Relaxed structures: ZnN4H8Br2

In ZnN4H8Br2, one N atom in 8 was replaced by C or Si. All runs used one cell of 30 atoms, in which the atoms and the lattice relaxed.

ZnN4H8Br2 (C2/m), relaxed in PBEsol (GPAW):
{"group": "C2/m", "cell": {"a": 9.175, "b": 8.173, "c": 4.131, "beta": 105.13}, "sites": [["Br", "4i", 0.2045, 0.5, 0.9779], ["H", "8j", 0.0519, 0.2982, 0.288], ["H", "8j", 0.1559, 0.1556, 0.5362], ["N", "8j", 0.0485, 0.1827, 0.3894], ["Zn", "2a", 0, 0, 0]]}

Si substituting for N in ZnN4H8Br2 (C2/m), 1 in 8, spin-polarized, relaxed in r2SCAN (VASP):
30
Lattice="-3.7763 -3.8498 -4.1908 -4.0141 5.0584 -5.1795 5.4802 -4.1528 -3.3437" pbc="T T T"
N -2.266 -1.521 -10.866
H -1.314 -4.302 -10.613
H -1.401 -1.767 -10.373
N -3.324 -1.678 -9.885
H -3.448 -0.789 -9.396
Br -0.415 -3.189 -8.574
Br -1.17 0.879 -8.398
H 1.775 -1.526 -7.473
Zn 1.663 -7.847 -7.391
H -1.725 -4.841 -7.024
N 1.624 -0.643 -6.98
H -2.863 -1.08 -6.908
N -2.994 -2.061 -6.653
H -0.313 -0.501 -6.574
H -2.123 -2.368 -6.211
H -0.413 2.005 -6.215
H -3.257 2.203 -6.2
N 0.524 -0.782 -6.055
H 1.844 -5.593 -5.942
H 0.394 -1.769 -5.822
N -4.018 -2.158 -5.632
H -4.147 -1.239 -5.199
Br -1.181 -3.819 -4.426
Zn 0.586 0.505 -4.263
Br -1.985 0.448 -4.084
H 1.152 -1.996 -3.734
N 1.087 -1.202 -3.094
H -1.223 -1.899 -2.18
H -1.113 1.457 -1.926
Si 0.138 -1.699 -1.697

Si substituting for N in ZnN4H8Br2 (C2/m), 1 in 8, spin-polarized, relaxed in PBEsol (GPAW):
30
Lattice="-3.6778 -3.8982 -4.1709 -3.858 4.8456 -4.9473 5.409 -4.1349 -3.4568" pbc="T T T"
N -2.105 -1.755 -10.787
H -1.15 -4.461 -10.423
H -1.246 -2.013 -10.255
N -3.196 -1.878 -9.857
H -3.38 -0.959 -9.415
Br -0.249 -3.313 -8.518
Br -1.107 0.644 -8.288
Zn 1.694 -7.892 -7.498
H 1.892 -1.717 -7.301
H -2.782 -1.176 -6.896
H -1.566 -4.754 -6.82
N 1.7 -0.813 -6.831
N -2.91 -2.165 -6.622
Si -3.68 3.143 -6.569
H -0.254 -0.65 -6.511
H -0.364 1.784 -6.241
H 1.888 -5.614 -6.128
H -2.036 -2.458 -6.144
N 0.579 -0.921 -5.951
H -3.046 1.966 -5.889
H 0.428 -1.904 -5.661
N -3.96 -2.279 -5.647
H -4.177 -1.347 -5.244
Br -1.063 -3.796 -4.367
Zn 0.602 0.408 -4.212
Br -1.946 0.288 -4.011
H 1.416 -2.02 -3.568
N 1.194 -1.189 -2.991
H -1.175 -1.908 -2.191
H -1.127 1.294 -1.989
